Relaxed structures: Ti3V2CN4

One point defect at a time was put into Ti3V2CN4: N vacancy (site 2 of 4); Ti vacancy (site 3 of 3); V vacancy (next to 6 N). The perfect cell has 50 atoms. Its lattice was held, and the atoms relaxed.

Ti3V2CN4 (I4mm), relaxed in r2SCAN:
{"group": "I4mm", "cell": {"a": 2.951, "c": 21.175}, "sites": [["C", "2a", 0, 0, 0.4995], ["N", "2a", 0, 0, 0.1006], ["N", "2a", 0, 0, 0.3007], ["N", "2a", 0, 0, 0.7002], ["N", "2a", 0, 0, 0.899], ["Ti", "2a", 0, 0, 0.2039], ["Ti", "2a", 0, 0, 0.4004], ["Ti", "2a", 0, 0, 0.5972], ["V", "2a", 0, 0, 0.7986], ["V", "2a", 0, 0, 0]]}

Ti3V2CN4 (I4mm), relaxed in PBEsol:
{"group": "I4mm", "cell": {"a": 2.933, "c": 20.983}, "sites": [["C", "2a", 0, 0, 0.4995], ["N", "2a", 0, 0, 0.1002], ["N", "2a", 0, 0, 0.3006], ["N", "2a", 0, 0, 0.7004], ["N", "2a", 0, 0, 0.8992], ["Ti", "2a", 0, 0, 0.2033], ["Ti", "2a", 0, 0, 0.4], ["Ti", "2a", 0, 0, 0.5979], ["V", "2a", 0, 0, 0], ["V", "2a", 0, 0, 0.7988]]}

Ti3V2CN4 (I4mm), relaxed in r2SCAN+D3(BJ)-ATM:
{"group": "I4mm", "cell": {"a": 2.944, "c": 21.12}, "sites": [["C", "2a", 0, 0, 0.4995], ["N", "2a", 0, 0, 0.1006], ["N", "2a", 0, 0, 0.3008], ["N", "2a", 0, 0, 0.7001], ["N", "2a", 0, 0, 0.899], ["Ti", "2a", 0, 0, 0.2038], ["Ti", "2a", 0, 0, 0.4004], ["Ti", "2a", 0, 0, 0.5973], ["V", "2a", 0, 0, 0.7986], ["V", "2a", 0, 0, 0]]}

A neutral N vacancy (site 2 of 4) in Ti3V2CN4 (I4mm), 50-atom cell, relaxed in r2SCAN:
{"group": "I4", "cell": {"a": 6.599, "c": 21.175}, "sites": [["C", "2a", 0, 0, 0.3012], ["C", "8c", 0.1002, 0.2996, 0.8006], ["N", "2a", 0, 0, 0.4998], ["N", "2a", 0, 0, 0.6994], ["N", "2a", 0, 0, 0.9004], ["N", "8c", 0.0995, 0.301, 0.4015], ["N", "8c", 0.1004, 0.2983, 0.1991], ["N", "8c", 0.1007, 0.3018, 0.5991], ["N", "8c", 0.1114, 0.2864, 0], ["Ti", "2a", 0, 0, 0.2052], ["Ti", "2a", 0, 0, 0.4031], ["Ti", "2a", 0, 0, 0.5931], ["Ti", "8c", 0.0993, 0.3007, 0.7025], ["Ti", "8c", 0.1003, 0.3006, 0.9004], ["Ti", "8c", 0.1049, 0.3085, 0.097], ["V", "2a", 0, 0, 0.8], ["V", "2a", 0, 0, 0.9977], ["V", "8c", 0.0847, 0.3274, 0.5005], ["V", "8c", 0.098, 0.3002, 0.2994]]}

A neutral N vacancy (site 2 of 4) in Ti3V2CN4 (I4mm), 50-atom cell, relaxed in PBEsol:
{"group": "I4", "cell": {"a": 6.559, "c": 20.983}, "sites": [["C", "2a", 0, 0, 0.3008], ["C", "8c", 0.1002, 0.2996, 0.8005], ["N", "2a", 0, 0, 0.4997], ["N", "2a", 0, 0, 0.7], ["N", "2a", 0, 0, 0.8999], ["N", "8c", 0.0999, 0.3005, 0.4009], ["N", "8c", 0.1006, 0.2983, 0.1995], ["N", "8c", 0.1012, 0.3013, 0.5993], ["N", "8c", 0.1085, 0.2908, 0.0003], ["Ti", "2a", 0, 0, 0.2048], ["Ti", "2a", 0, 0, 0.4021], ["Ti", "2a", 0, 0, 0.595], ["Ti", "8c", 0.1, 0.301, 0.9008], ["Ti", "8c", 0.1001, 0.3011, 0.7017], ["Ti", "8c", 0.1048, 0.3094, 0.0975], ["V", "2a", 0, 0, 0.8003], ["V", "2a", 0, 0, 0.9963], ["V", "8c", 0.0903, 0.3181, 0.5005], ["V", "8c", 0.0992, 0.3006, 0.2994]]}

A neutral N vacancy (site 2 of 4) in Ti3V2CN4 (I4mm), 50-atom cell, relaxed in r2SCAN+D3(BJ)-ATM:
{"group": "I4", "cell": {"a": 6.584, "c": 21.12}, "sites": [["C", "2a", 0, 0, 0.3012], ["C", "8c", 0.1003, 0.2996, 0.8006], ["N", "2a", 0, 0, 0.4998], ["N", "2a", 0, 0, 0.6994], ["N", "2a", 0, 0, 0.9004], ["N", "8c", 0.0996, 0.301, 0.4015], ["N", "8c", 0.1004, 0.2983, 0.1991], ["N", "8c", 0.1006, 0.3018, 0.5991], ["N", "8c", 0.1116, 0.2864, 0], ["Ti", "2a", 0, 0, 0.2051], ["Ti", "2a", 0, 0, 0.403], ["Ti", "2a", 0, 0, 0.5933], ["Ti", "8c", 0.0994, 0.3007, 0.7023], ["Ti", "8c", 0.1002, 0.3005, 0.9005], ["Ti", "8c", 0.1046, 0.308, 0.0971], ["V", "2a", 0, 0, 0.7999], ["V", "2a", 0, 0, 0.9978], ["V", "8c", 0.0851, 0.3271, 0.5005], ["V", "8c", 0.0981, 0.3003, 0.2995]]}

A neutral Ti vacancy (site 3 of 3) in Ti3V2CN4 (I4mm), 50-atom cell, relaxed in r2SCAN:
{"group": "I4", "cell": {"a": 6.599, "c": 21.175}, "sites": [["C", "2a", 0, 0, 0.9019], ["C", "8c", 0.1009, 0.2998, 0.4012], ["N", "2a", 0, 0, 0.0968], ["N", "2a", 0, 0, 0.3002], ["N", "2a", 0, 0, 0.5012], ["N", "2a", 0, 0, 0.6994], ["N", "8c", 0.0999, 0.3013, 0.5991], ["N", "8c", 0.1001, 0.2999, 0.1987], ["N", "8c", 0.1001, 0.3003, 0.7998], ["N", "8c", 0.1021, 0.3128, 0.001], ["Ti", "2a", 0, 0, 0.1967], ["Ti", "2a", 0, 0, 0.8008], ["Ti", "8c", 0.0988, 0.2988, 0.6953], ["Ti", "8c", 0.1, 0.3002, 0.3036], ["Ti", "8c", 0.118, 0.3045, 0.5004], ["V", "2a", 0, 0, 0.4021], ["V", "2a", 0, 0, 0.601], ["V", "8c", 0.094, 0.2842, 0.0977], ["V", "8c", 0.0955, 0.2933, 0.9032]]}

A neutral Ti vacancy (site 3 of 3) in Ti3V2CN4 (I4mm), 50-atom cell, relaxed in PBEsol:
{"group": "I4", "cell": {"a": 6.559, "c": 20.983}, "sites": [["C", "2a", 0, 0, 0.9026], ["C", "8c", 0.1003, 0.2998, 0.4011], ["N", "2a", 0, 0, 0.0962], ["N", "2a", 0, 0, 0.3005], ["N", "2a", 0, 0, 0.5012], ["N", "2a", 0, 0, 0.6993], ["N", "8c", 0.0991, 0.3016, 0.5991], ["N", "8c", 0.0999, 0.2997, 0.1986], ["N", "8c", 0.1002, 0.3002, 0.8002], ["N", "8c", 0.1015, 0.3104, 0.0009], ["Ti", "2a", 0, 0, 0.197], ["Ti", "2a", 0, 0, 0.8006], ["Ti", "8c", 0.0986, 0.2988, 0.6961], ["Ti", "8c", 0.1, 0.3002, 0.3027], ["Ti", "8c", 0.1162, 0.3037, 0.5007], ["V", "2a", 0, 0, 0.4016], ["V", "2a", 0, 0, 0.6011], ["V", "8c", 0.0953, 0.2854, 0.0976], ["V", "8c", 0.0962, 0.2939, 0.9029]]}

A neutral Ti vacancy (site 3 of 3) in Ti3V2CN4 (I4mm), 50-atom cell, relaxed in r2SCAN+D3(BJ)-ATM:
{"group": "I4", "cell": {"a": 6.584, "c": 21.12}, "sites": [["C", "2a", 0, 0, 0.902], ["C", "8c", 0.1008, 0.2998, 0.4011], ["N", "2a", 0, 0, 0.0966], ["N", "2a", 0, 0, 0.3002], ["N", "2a", 0, 0, 0.5012], ["N", "2a", 0, 0, 0.6995], ["N", "8c", 0.0997, 0.3013, 0.5991], ["N", "8c", 0.1001, 0.2999, 0.1987], ["N", "8c", 0.1001, 0.3003, 0.7998], ["N", "8c", 0.102, 0.3124, 0.001], ["Ti", "2a", 0, 0, 0.1967], ["Ti", "2a", 0, 0, 0.8008], ["Ti", "8c", 0.0987, 0.2988, 0.6955], ["Ti", "8c", 0.1, 0.3002, 0.3035], ["Ti", "8c", 0.1178, 0.3043, 0.5004], ["V", "2a", 0, 0, 0.402], ["V", "2a", 0, 0, 0.6012], ["V", "8c", 0.0939, 0.2844, 0.0977], ["V", "8c", 0.0954, 0.2933, 0.9031]]}

A neutral V vacancy (next to 6 N) in Ti3V2CN4 (I4mm), 50-atom cell, relaxed in r2SCAN:
{"group": "I4", "cell": {"a": 6.599, "c": 21.175}, "sites": [["C", "2a", 0, 0, 0.302], ["C", "8c", 0.1001, 0.3002, 0.8006], ["N", "2a", 0, 0, 0.1028], ["N", "2a", 0, 0, 0.5002], ["N", "2a", 0, 0, 0.6981], ["N", "2a", 0, 0, 0.8976], ["N", "8c", 0.0989, 0.3, 0.5986], ["N", "8c", 0.0997, 0.2998, 0.4015], ["N", "8c", 0.1001, 0.3002, 0.1995], ["N", "8c", 0.1006, 0.3078, 0.9994], ["Ti", "2a", 0, 0, 0.204], ["Ti", "2a", 0, 0, 0.4014], ["Ti", "2a", 0, 0, 0.595], ["Ti", "8c", 0.0972, 0.2941, 0.9015], ["Ti", "8c", 0.0973, 0.2941, 0.0948], ["Ti", "8c", 0.0995, 0.2999, 0.7025], ["V", "2a", 0, 0, 0.7986], ["V", "8c", 0.0948, 0.2981, 0.3007], ["V", "8c", 0.1201, 0.3102, 0.5007]]}

A neutral V vacancy (next to 6 N) in Ti3V2CN4 (I4mm), 50-atom cell, relaxed in PBEsol:
{"group": "I4", "cell": {"a": 6.559, "c": 20.983}, "sites": [["C", "2a", 0, 0, 0.3019], ["C", "8c", 0.1001, 0.3001, 0.8006], ["N", "2a", 0, 0, 0.1021], ["N", "2a", 0, 0, 0.5001], ["N", "2a", 0, 0, 0.6984], ["N", "2a", 0, 0, 0.8978], ["N", "8c", 0.099, 0.3002, 0.5986], ["N", "8c", 0.0995, 0.2999, 0.4012], ["N", "8c", 0.1, 0.2999, 0.1998], ["N", "8c", 0.1003, 0.3068, 0.9996], ["Ti", "2a", 0, 0, 0.2035], ["Ti", "2a", 0, 0, 0.4016], ["Ti", "2a", 0, 0, 0.5959], ["Ti", "8c", 0.0976, 0.2945, 0.9018], ["Ti", "8c", 0.0978, 0.2946, 0.0954], ["Ti", "8c", 0.0993, 0.2998, 0.7017], ["V", "2a", 0, 0, 0.7984], ["V", "8c", 0.0962, 0.2986, 0.3005], ["V", "8c", 0.1173, 0.3089, 0.5005]]}

A neutral V vacancy (next to 6 N) in Ti3V2CN4 (I4mm), 50-atom cell, relaxed in r2SCAN+D3(BJ)-ATM:
{"group": "I4", "cell": {"a": 6.584, "c": 21.12}, "sites": [["C", "2a", 0, 0, 0.302], ["C", "8c", 0.1001, 0.3001, 0.8006], ["N", "2a", 0, 0, 0.1027], ["N", "2a", 0, 0, 0.5002], ["N", "2a", 0, 0, 0.6981], ["N", "2a", 0, 0, 0.8978], ["N", "8c", 0.0989, 0.2999, 0.5987], ["N", "8c", 0.0996, 0.2998, 0.4015], ["N", "8c", 0.1001, 0.3001, 0.1995], ["N", "8c", 0.1006, 0.3075, 0.9994], ["Ti", "2a", 0, 0, 0.2039], ["Ti", "2a", 0, 0, 0.4014], ["Ti", "2a", 0, 0, 0.5952], ["Ti", "8c", 0.0973, 0.2941, 0.9015], ["Ti", "8c", 0.0974, 0.2941, 0.0949], ["Ti", "8c", 0.0995, 0.2999, 0.7024], ["V", "2a", 0, 0, 0.7985], ["V", "8c", 0.0951, 0.2982, 0.3006], ["V", "8c", 0.12, 0.3102, 0.5007]]}
